Relaxed structures: AlP

One point defect at a time was put into strained AlP: P vacancy; O interstitial. The perfect cell has 32 atoms. Its lattice was held, and the atoms relaxed.

A neutral O interstitial in AlP (Imm2), under -1% of biaxial strain in the (110) plane, 32-atom cell, relaxed in PBEsol (VASP):
33
Lattice="-5.4163 7.6598 0 5.4163 7.6598 0 5.4163 0 -7.7909" pbc="T T T"
Al 5.422 7.612 -7.78
Al 5.424 15.277 -7.78
P 3.946 5.793 -7.712
P 9.388 9.456 -7.73
Al 5.149 3.801 -7.544
P 6.778 11.448 -6.007
P 1.359 11.448 -5.851
Al 2.642 5.75 -5.801
P 6.74 7.594 -5.829
P 1.309 7.653 -5.819
Al 2.719 9.528 -5.836
Al 8.076 9.496 -5.816
Al 2.718 13.368 -5.836
Al 5.452 11.447 -4.108
P 4.096 5.716 -3.944
Al -0.006 7.612 -3.887
Al 5.425 7.637 -3.897
P -1.34 9.535 -3.929
P 4.064 9.551 -3.889
Al 0.028 11.449 -3.919
P 4.066 13.346 -3.891
P 1.584 3.793 -2.35
Al 2.802 5.767 -2.003
Al -2.637 9.469 -1.982
P 1.353 11.446 -1.991
P 1.34 7.611 -1.947
Al 2.717 9.536 -1.936
Al 2.724 13.352 -1.935
P 1.34 15.271 -1.947
O 0.318 3.875 -1.364
Al -0.019 11.449 -0.095
P -1.364 9.526 0
P -1.368 13.367 -0.003
